Relaxed structures: HfPt6Si6

In HfPt6Si6 at 10 GPa, every Hf atom was replaced by Ti or Zr. Each began in the structure of HfPt6Si6, and the atoms and the lattice relaxed at 10 GPa within its symmetry.

HfPt6Si6 (P6/mmm), at 10 GPa, relaxed in SCAN (VASP):
{"group": "P6/mmm", "cell": {"a": 5.325, "c": 7.59}, "sites": [["Hf", "1a", 0, 0, 0], ["Pt", "6i", 0, 0.5, 0.2505], ["Si", "2c", "1/3", "2/3", 0], ["Si", "2d", "1/3", "2/3", 0.5], ["Si", "2e", 0, 0, 0.3437]]}

TiPt6Si6 (P6/mmm), at 10 GPa, spin-polarized, relaxed in PBEsol (VASP):
{"group": "P6/mmm", "cell": {"a": 5.351, "c": 7.606}, "sites": [["Pt", "6i", 0, 0.5, 0.2504], ["Si", "2c", "1/3", "2/3", 0], ["Si", "2d", "1/3", "2/3", 0.5], ["Si", "2e", 0, 0, 0.3404], ["Ti", "1a", 0, 0, 0]]}

TiPt6Si6 (P6/mmm), at 10 GPa, spin-polarized, relaxed in SCAN (VASP):
{"group": "P6/mmm", "cell": {"a": 5.314, "c": 7.558}, "sites": [["Pt", "6i", 0, 0.5, 0.2505], ["Si", "2c", "1/3", "2/3", 0], ["Si", "2d", "1/3", "2/3", 0.5], ["Si", "2e", 0, 0, 0.3407], ["Ti", "1a", 0, 0, 0]]}

ZrPt6Si6 (P6/mmm), at 10 GPa, relaxed in PBEsol (VASP):
{"group": "P6/mmm", "cell": {"a": 5.355, "c": 7.672}, "sites": [["Pt", "6i", 0, 0.5, 0.2511], ["Si", "2c", "1/3", "2/3", 0], ["Si", "2d", "1/3", "2/3", 0.5], ["Si", "2e", 0, 0, 0.3453], ["Zr", "1a", 0, 0, 0]]}

ZrPt6Si6 (P6/mmm), at 10 GPa, relaxed in SCAN (VASP):
{"group": "P6/mmm", "cell": {"a": 5.321, "c": 7.622}, "sites": [["Pt", "6i", 0, 0.5, 0.2512], ["Si", "2c", "1/3", "2/3", 0], ["Si", "2d", "1/3", "2/3", 0.5], ["Si", "2e", 0, 0, 0.3454], ["Zr", "1a", 0, 0, 0]]}
